Relaxed structures: ZrSnSSe3

Hydrostatic pressure was applied to ZrSnSSe3. The atoms and the lattice relaxed at each pressure.

ZrSnSSe3 (P3m1), relaxed in HSE06+D3 (VASP):
{"group": "P3m1", "cell": {"a": 3.765, "c": 12.519}, "sites": [["S", "1a", 0, 0, 0.3839], ["Se", "1a", 0, 0, 0.8753], ["Se", "1c", "2/3", "1/3", 0.1272], ["Se", "1c", "2/3", "1/3", 0.6199], ["Sn", "1b", "1/3", "2/3", 0.0012], ["Zr", "1b", "1/3", "2/3", 0.4926]]}

ZrSnSSe3 (P3m1), relaxed in rVV10 (our DFT code):
{"group": "P3m1", "cell": {"a": 3.838, "c": 12.191}, "sites": [["S", "1a", 0, 0, 0.3797], ["Se", "1a", 0, 0, 0.8673], ["Se", "1c", "2/3", "1/3", 0.1356], ["Se", "1c", "2/3", "1/3", 0.6245], ["Sn", "1b", "1/3", "2/3", 0.0015], ["Zr", "1b", "1/3", "2/3", 0.4913]]}

ZrSnSSe3 (P3m1), relaxed in LDA (VASP):
{"group": "P3m1", "cell": {"a": 3.726, "c": 11.82}, "sites": [["S", "1a", 0, 0, 0.3774], ["Se", "1a", 0, 0, 0.8648], ["Se", "1c", "2/3", "1/3", 0.1364], ["Se", "1c", "2/3", "1/3", 0.6282], ["Sn", "1b", "1/3", "2/3", 0.0007], ["Zr", "1b", "1/3", "2/3", 0.4925]]}

ZrSnSSe3 (P3m1), relaxed in r2SCAN+D3(BJ)-ATM (our DFT code):
{"group": "P3m1", "cell": {"a": 3.78, "c": 12.35}, "sites": [["S", "1a", 0, 0, 0.3815], ["Se", "1a", 0, 0, 0.8732], ["Se", "1c", "2/3", "1/3", 0.1304], ["Se", "1c", "2/3", "1/3", 0.6212], ["Sn", "1b", "1/3", "2/3", 0.0018], ["Zr", "1b", "1/3", "2/3", 0.4918]]}

ZrSnSSe3 (P3m1), relaxed in vdW-DF (SIESTA):
{"group": "P3m1", "cell": {"a": 3.887, "c": 12.87}, "sites": [["S", "1a", 0, 0, 0.386], ["Se", "1a", 0, 0, 0.8735], ["Se", "1c", "2/3", "1/3", 0.1312], ["Se", "1c", "2/3", "1/3", 0.6161], ["Sn", "1b", "1/3", "2/3", 0.0023], ["Zr", "1b", "1/3", "2/3", 0.4908]]}

ZrSnSSe3 (P3m1), at 0.5 GPa, relaxed in HSE06+D3 (VASP):
{"group": "P3m1", "cell": {"a": 3.755, "c": 12.283}, "sites": [["S", "1a", 0, 0, 0.3814], ["Se", "1a", 0, 0, 0.8729], ["Se", "1c", "2/3", "1/3", 0.1297], ["Se", "1c", "2/3", "1/3", 0.6223], ["Sn", "1b", "1/3", "2/3", 0.0013], ["Zr", "1b", "1/3", "2/3", 0.4925]]}

ZrSnSSe3 (P3m1), at 0.5 GPa, relaxed in rVV10 (our DFT code):
{"group": "P3m1", "cell": {"a": 3.828, "c": 12.067}, "sites": [["S", "1a", 0, 0, 0.3782], ["Se", "1a", 0, 0, 0.866], ["Se", "1c", "2/3", "1/3", 0.1371], ["Se", "1c", "2/3", "1/3", 0.6259], ["Sn", "1b", "1/3", "2/3", 0.0016], ["Zr", "1b", "1/3", "2/3", 0.4912]]}

ZrSnSSe3 (P3m1), at 0.5 GPa, relaxed in r2SCAN+D3(BJ) (our DFT code):
{"group": "P3m1", "cell": {"a": 3.767, "c": 12.108}, "sites": [["S", "1a", 0, 0, 0.379], ["Se", "1a", 0, 0, 0.8707], ["Se", "1c", "2/3", "1/3", 0.133], ["Se", "1c", "2/3", "1/3", 0.6238], ["Sn", "1b", "1/3", "2/3", 0.0018], ["Zr", "1b", "1/3", "2/3", 0.4917]]}

ZrSnSSe3 (P3m1), at 0.5 GPa, relaxed in r2SCAN+D3(BJ)-ATM (our DFT code):
{"group": "P3m1", "cell": {"a": 3.771, "c": 12.182}, "sites": [["S", "1a", 0, 0, 0.3797], ["Se", "1a", 0, 0, 0.8715], ["Se", "1c", "2/3", "1/3", 0.1322], ["Se", "1c", "2/3", "1/3", 0.6229], ["Sn", "1b", "1/3", "2/3", 0.0019], ["Zr", "1b", "1/3", "2/3", 0.4918]]}

ZrSnSSe3 (P3m1), at 1 GPa, relaxed in HSE06+D3 (VASP):
{"group": "P3m1", "cell": {"a": 3.746, "c": 12.108}, "sites": [["S", "1a", 0, 0, 0.3794], ["Se", "1a", 0, 0, 0.8712], ["Se", "1c", "2/3", "1/3", 0.1317], ["Se", "1c", "2/3", "1/3", 0.624], ["Sn", "1b", "1/3", "2/3", 0.0014], ["Zr", "1b", "1/3", "2/3", 0.4923]]}

ZrSnSSe3 (P3m1), at 1 GPa, relaxed in rVV10 (our DFT code):
{"group": "P3m1", "cell": {"a": 3.819, "c": 11.964}, "sites": [["S", "1a", 0, 0, 0.377], ["Se", "1a", 0, 0, 0.865], ["Se", "1c", "2/3", "1/3", 0.1382], ["Se", "1c", "2/3", "1/3", 0.627], ["Sn", "1b", "1/3", "2/3", 0.0017], ["Zr", "1b", "1/3", "2/3", 0.4911]]}

ZrSnSSe3 (P3m1), at 1 GPa, relaxed in r2SCAN+D3(BJ) (our DFT code):
{"group": "P3m1", "cell": {"a": 3.758, "c": 11.989}, "sites": [["S", "1a", 0, 0, 0.3776], ["Se", "1a", 0, 0, 0.8694], ["Se", "1c", "2/3", "1/3", 0.1343], ["Se", "1c", "2/3", "1/3", 0.6251], ["Sn", "1b", "1/3", "2/3", 0.0019], ["Zr", "1b", "1/3", "2/3", 0.4917]]}

ZrSnSSe3 (P3m1), at 1 GPa, relaxed in r2SCAN+D3(BJ)-ATM (our DFT code):
{"group": "P3m1", "cell": {"a": 3.763, "c": 12.052}, "sites": [["S", "1a", 0, 0, 0.3783], ["Se", "1a", 0, 0, 0.8701], ["Se", "1c", "2/3", "1/3", 0.1336], ["Se", "1c", "2/3", "1/3", 0.6244], ["Sn", "1b", "1/3", "2/3", 0.0019], ["Zr", "1b", "1/3", "2/3", 0.4917]]}

ZrSnSSe3 (P3m1), at 1.5 GPa, relaxed in HSE06+D3 (VASP):
{"group": "P3m1", "cell": {"a": 3.738, "c": 11.965}, "sites": [["S", "1a", 0, 0, 0.3777], ["Se", "1a", 0, 0, 0.8697], ["Se", "1c", "2/3", "1/3", 0.1334], ["Se", "1c", "2/3", "1/3", 0.6255], ["Sn", "1b", "1/3", "2/3", 0.0016], ["Zr", "1b", "1/3", "2/3", 0.4921]]}

ZrSnSSe3 (P3m1), at 1.5 GPa, relaxed in rVV10 (our DFT code):
{"group": "P3m1", "cell": {"a": 3.81, "c": 11.875}, "sites": [["S", "1a", 0, 0, 0.3759], ["Se", "1a", 0, 0, 0.8641], ["Se", "1c", "2/3", "1/3", 0.1393], ["Se", "1c", "2/3", "1/3", 0.628], ["Sn", "1b", "1/3", "2/3", 0.0017], ["Zr", "1b", "1/3", "2/3", 0.491]]}

ZrSnSSe3 (P3m1), at 1.5 GPa, relaxed in r2SCAN+D3(BJ) (our DFT code):
{"group": "P3m1", "cell": {"a": 3.75, "c": 11.887}, "sites": [["S", "1a", 0, 0, 0.3764], ["Se", "1a", 0, 0, 0.8683], ["Se", "1c", "2/3", "1/3", 0.1355], ["Se", "1c", "2/3", "1/3", 0.6262], ["Sn", "1b", "1/3", "2/3", 0.0019], ["Zr", "1b", "1/3", "2/3", 0.4916]]}

ZrSnSSe3 (P3m1), at 1.5 GPa, relaxed in r2SCAN+D3(BJ)-ATM (our DFT code):
{"group": "P3m1", "cell": {"a": 3.754, "c": 11.94}, "sites": [["S", "1a", 0, 0, 0.377], ["Se", "1a", 0, 0, 0.8689], ["Se", "1c", "2/3", "1/3", 0.1349], ["Se", "1c", "2/3", "1/3", 0.6256], ["Sn", "1b", "1/3", "2/3", 0.0019], ["Zr", "1b", "1/3", "2/3", 0.4916]]}

ZrSnSSe3 (P3m1), at 2 GPa, relaxed in HSE06+D3 (VASP):
{"group": "P3m1", "cell": {"a": 3.73, "c": 11.855}, "sites": [["S", "1a", 0, 0, 0.3764], ["Se", "1a", 0, 0, 0.8685], ["Se", "1c", "2/3", "1/3", 0.1347], ["Se", "1c", "2/3", "1/3", 0.6268], ["Sn", "1b", "1/3", "2/3", 0.0016], ["Zr", "1b", "1/3", "2/3", 0.492]]}

ZrSnSSe3 (P3m1), at 2 GPa, relaxed in rVV10 (our DFT code):
{"group": "P3m1", "cell": {"a": 3.801, "c": 11.797}, "sites": [["S", "1a", 0, 0, 0.3749], ["Se", "1a", 0, 0, 0.8633], ["Se", "1c", "2/3", "1/3", 0.1401], ["Se", "1c", "2/3", "1/3", 0.629], ["Sn", "1b", "1/3", "2/3", 0.0018], ["Zr", "1b", "1/3", "2/3", 0.491]]}

ZrSnSSe3 (P3m1), at 2 GPa, relaxed in r2SCAN+D3(BJ) (our DFT code):
{"group": "P3m1", "cell": {"a": 3.742, "c": 11.799}, "sites": [["S", "1a", 0, 0, 0.3754], ["Se", "1a", 0, 0, 0.8674], ["Se", "1c", "2/3", "1/3", 0.1365], ["Se", "1c", "2/3", "1/3", 0.6272], ["Sn", "1b", "1/3", "2/3", 0.002], ["Zr", "1b", "1/3", "2/3", 0.4916]]}

ZrSnSSe3 (P3m1), at 2 GPa, relaxed in LDA (VASP):
{"group": "P3m1", "cell": {"a": 3.694, "c": 11.461}, "sites": [["S", "1a", 0, 0, 0.3723], ["Se", "1a", 0, 0, 0.861], ["Se", "1c", "2/3", "1/3", 0.1413], ["Se", "1c", "2/3", "1/3", 0.6323], ["Sn", "1b", "1/3", "2/3", 0.0012], ["Zr", "1b", "1/3", "2/3", 0.4919]]}

ZrSnSSe3 (P3m1), at 2 GPa, relaxed in r2SCAN+D3(BJ)-ATM (our DFT code):
{"group": "P3m1", "cell": {"a": 3.746, "c": 11.846}, "sites": [["S", "1a", 0, 0, 0.3759], ["Se", "1a", 0, 0, 0.8679], ["Se", "1c", "2/3", "1/3", 0.1359], ["Se", "1c", "2/3", "1/3", 0.6267], ["Sn", "1b", "1/3", "2/3", 0.0019], ["Zr", "1b", "1/3", "2/3", 0.4916]]}

ZrSnSSe3 (P3m1), at 2 GPa, relaxed in vdW-DF (SIESTA):
{"group": "P3m1", "cell": {"a": 3.847, "c": 12.167}, "sites": [["S", "1a", 0, 0, 0.3793], ["Se", "1a", 0, 0, 0.866], ["Se", "1c", "2/3", "1/3", 0.1381], ["Se", "1c", "2/3", "1/3", 0.6238], ["Sn", "1b", "1/3", "2/3", 0.0019], ["Zr", "1b", "1/3", "2/3", 0.4909]]}
